Relaxed structures: AgBiPI

In AgBiPI, every P atom was replaced by As or Sb. Each began in the structure of AgBiPI, and the atoms and the lattice relaxed within its symmetry.

AgBiAsI (R3m), held on the lattice of AgBiPI, relaxed in PBE+D3(BJ):
{"group": "R3m", "cell": {"a": 4.081, "c": 21.663}, "sites": [["Ag", "3a", 0, 0, 0.5094], ["As", "3a", 0, 0, 0.245], ["Bi", "3a", 0, 0, 0.9832], ["I", "3a", 0, 0, 0.7624]]}
